GdCuF6 (R-3m)

GdCuF6 was built from AcCuF6 (R-3m) by replacing Ac by La, then replacing La by Gd.

Method
The geometry is from PBEsol (VASP, 520 eV cutoff) under symmetry constraints. Single-point runs followed with the hybrid HSE06 (VASP). Values from the machine-learned potential SevenNet-0 follow a separate relaxation.

Computing times, on virtual CPUs of a shared Intel Xeon server
Method | k-points | One run
PBEsol (VASP) | 5×5×5 | not given
r2SCAN (VASP) | 5×5×5 | not given
MS-PBEl (VASP) | 5×5×5 | not given
r2SCAN0 (VASP) | 3×3×3 | not given
HSE06 (VASP) | 3×3×3 | not given
HSE06+BSE (VASP) | 6×6×6 | not given
SevenNet-0 | n/a | under 1 s on 1 CPU
PBEsol+DMFT (w2dynamics) | 10×10×10 | 15 min on 8 CPUs
One run is the wall time to compute the 8-atom cell from scratch, at fixed geometry with those k-points, plus any analysis of its bands, orbitals and charges, which differs between methods. The time of a method with +BSE in its name includes its semilocal bands and screening, but not the run whose gap it borrows. DMFT's k-points and times are for primitive cells, which can have fewer atoms, and one run covers its bands and all the iterations of its loop.

A machine-learned potential finds that this structure, once disturbed, distorts and gains at least 74 meV per atom. PBEsol: Without U the 4f levels lie too near the Fermi level. HSE06: An open 4f shell can settle in one of several states. Bulk GdCuF6 was computed with parallel spins. At its relaxed geometry under PBEsol, one antiparallel start ends within 15 meV per magnetic atom, so the true order is left open.

Structure
The crystal is trigonal (R-3m). Its primitive cell in POSCAR format:
GdCuF6
1.0
3.4084 1.9678 2.2124
-3.4084 1.9678 2.2124
0 -3.9357 2.2124
F Cu Gd
6 1 1
Direct
0.3038 0.9384 0.3038
0.6962 0.0616 0.6962
0.3038 0.3038 0.9384
0.6962 0.6962 0.0616
0.9384 0.3038 0.3038
0.0616 0.6962 0.6962
0 0 0
0.5 0.5 0.5

Stability
At 0 K, r2SCAN in the program VASP finds it unstable, with imaginary vibration at the zone centre (down to 96i cm⁻¹).

Properties
Property | PBEsol | HSE06 | SevenNet-0
Band gap (eV) | 0.30 | 3.15 | n/a
Formation energy (eV/atom) | −2.587 | n/a | −2.526
Spin moment per atom (μB) | 1.12 | 1.12 | n/a
Volume per atom (Å³) | 11.13 | n/a | 11.42

In PBEsol the valence edge is mainly F p and Cu d; the conduction edge is mainly Cu d and F p. r2SCAN0 typically makes a semiconductor's gap 0.7 eV too wide. The hybrid r2SCAN0 in the program VASP disagrees on the band gap, giving 4.44 eV. Dynamical mean-field theory (PBEsol+DMFT in w2dynamics; U = 9.4 eV and J = 0.98 eV on Cu d; a static U of 12 eV on F p; no 4f states) describes the paramagnet at 600 K. Such results depend on U and J, and a gap is typically 0.6 eV off. The paramagnet is an insulator, whose states are 34% Cu d just below the gap and 89% just above. It has a gap of about 4.6 eV and unscreened d moments of up to 1.8 μB.